Relaxed structures: CsCrCl3

Films of CsCrCl3 with (100) faces were cut to different thicknesses. Each has the bulk's composition, and bare surfaces. Indices refer to the conventional cell of the ordered crystal (C2/m). The in-plane lattice was held at the bulk's, and all atoms relaxed.

CsCrCl3 (C2/m), spin-polarized, not the ground state, relaxed in r2SCAN (VASP):
{"group": "C2/m", "cell": {"a": 12.623, "b": 7.223, "c": 6.26, "beta": 91.46}, "sites": [["Cl", "4i", 0.161, 0, 0.707], ["Cl", "8j", 0.0765, 0.2339, 0.2312], ["Cr", "2a", 0, 0, 0], ["Cr", "2c", 0, 0, 0.5], ["Cs", "4i", 0.1679, 0.5, 0.7542]]}

The (100) surface of CsCrCl3 (C2/m), 6.2 Å film, spin-polarized, not the ground state, relaxed in r2SCAN (VASP):
10
Lattice="7.2236 0 0 0 6.2601 0 0 0 17.1578" pbc="T T F"
Cl 3.612 1.724 6.572
Cs 0 1.479 6.676
Cl 1.913 4.696 7.589
Cl 5.311 4.696 7.589
Cr 3.612 2.992 8.579
Cr 3.612 6.122 8.579
Cl 1.913 1.287 9.569
Cl 5.311 1.287 9.569
Cs 0 4.505 10.481
Cl 3.612 4.26 10.586

The (100) surface of CsCrCl3 (C2/m), 6.2 Å film, spin-polarized, not the ground state, relaxed in PBEsol (Quantum ESPRESSO):
10
Lattice="7.1096 0 0 0 6.1255 0 0 0 17.1578" pbc="T T F"
Cl 3.555 1.634 6.615
Cs 0 1.433 6.741
Cl 1.878 4.575 7.592
Cl 5.231 4.575 7.592
Cr 3.555 2.928 8.579
Cr 3.555 5.99 8.579
Cl 1.878 1.28 9.566
Cl 5.231 1.28 9.566
Cs 0 4.423 10.417
Cl 3.555 4.221 10.542

The (100) surface of CsCrCl3 (C2/m), 12.4 Å film, spin-polarized, not the ground state, relaxed in r2SCAN (VASP):
20
Lattice="7.2236 0 0 0 6.2601 0 0 0 23.359" pbc="T T F"
Cl 3.612 1.728 6.481
Cs 0 1.493 6.625
Cl 1.901 4.681 7.533
Cl 5.323 4.681 7.533
Cr 3.612 2.998 8.487
Cr 3.612 6.114 8.456
Cl 1.934 1.268 9.486
Cl 5.29 1.268 9.486
Cl 3.612 4.234 10.525
Cs 0 4.541 10.656
Cs 3.612 1.304 12.703
Cl 0 1.611 12.834
Cl 1.678 4.578 13.873
Cl 5.546 4.578 13.873
Cr 0 2.848 14.872
Cr 0 5.991 14.903
Cl 1.711 1.165 15.826
Cl 5.513 1.165 15.826
Cs 3.612 4.352 16.734
Cl 0 4.117 16.878

The (100) surface of CsCrCl3 (C2/m), 12.4 Å film, spin-polarized, not the ground state, relaxed in PBEsol (Quantum ESPRESSO):
20
Lattice="7.1096 0 0 0 6.1255 0 0 0 23.359" pbc="T T F"
Cl 3.555 1.643 6.583
Cs 0 1.44 6.752
Cl 1.865 4.557 7.605
Cl 5.245 4.557 7.605
Cr 3.555 2.929 8.549
Cr 3.555 5.978 8.52
Cl 1.9 1.253 9.544
Cl 5.21 1.253 9.544
Cl 3.555 4.181 10.546
Cs 0 4.433 10.67
Cs 3.555 1.286 12.689
Cl 0 1.539 12.812
Cl 1.655 4.467 13.815
Cl 5.454 4.467 13.815
Cr 0 2.791 14.81
Cr 0 5.868 14.839
Cl 1.69 1.163 15.754
Cl 5.42 1.163 15.754
Cs 3.555 4.28 16.607
Cl 0 4.077 16.776

The (100) surface of CsCrCl3 (C2/m), 18.6 Å film, spin-polarized, not the ground state, relaxed in r2SCAN (VASP):
30
Lattice="7.2236 0 0 0 6.2601 0 0 0 29.5602" pbc="T T F"
Cl 3.612 1.729 6.412
Cs 0 1.494 6.558
Cl 1.9 4.682 7.463
Cl 5.323 4.682 7.463
Cr 3.612 2.999 8.417
Cr 3.612 6.116 8.386
Cl 1.935 1.268 9.418
Cl 5.289 1.268 9.418
Cl 3.612 4.236 10.455
Cs 0 4.543 10.581
Cs 3.612 1.31 12.644
Cl 0 1.609 12.748
Cl 1.69 4.561 13.815
Cl 5.534 4.561 13.815
Cr 0 2.854 14.78
Cr 0 5.984 14.78
Cl 1.69 1.147 15.745
Cl 5.534 1.147 15.745
Cl 0 4.098 16.812
Cs 3.612 4.397 16.916
Cs 0 1.164 18.979
Cl 3.612 1.472 19.106
Cl 1.935 4.439 20.142
Cl 5.289 4.439 20.142
Cr 3.612 2.708 21.143
Cr 3.612 5.852 21.174
Cl 1.9 1.025 22.097
Cl 5.323 1.025 22.097
Cs 0 4.214 23.002
Cl 3.612 3.979 23.149

The (100) surface of CsCrCl3 (C2/m), 18.6 Å film, spin-polarized, not the ground state, relaxed in PBEsol (Quantum ESPRESSO):
30
Lattice="7.1096 0 0 0 6.1255 0 0 0 29.5602" pbc="T T F"
Cl 3.555 1.638 6.585
Cs 0 1.434 6.755
Cl 1.865 4.552 7.607
Cl 5.245 4.552 7.607
Cr 3.555 5.973 8.523
Cr 3.555 2.924 8.551
Cl 1.9 1.248 9.547
Cl 5.209 1.248 9.547
Cl 3.555 4.177 10.547
Cs 0 4.433 10.667
Cs 3.555 1.287 12.694
Cl 0 1.539 12.786
Cl 1.669 4.447 13.824
Cl 5.441 4.447 13.824
Cr 0 2.792 14.78
Cr 0 5.855 14.78
Cl 1.669 1.138 15.736
Cl 5.441 1.138 15.736
Cl 0 4.046 16.775
Cs 3.555 4.298 16.866
Cs 0 1.151 18.893
Cl 3.555 1.408 19.013
Cl 1.9 4.336 20.013
Cl 5.209 4.336 20.013
Cr 3.555 2.66 21.009
Cr 3.555 5.737 21.037
Cl 1.865 1.033 21.954
Cl 5.245 1.033 21.954
Cs 0 4.15 22.806
Cl 3.555 3.947 22.975
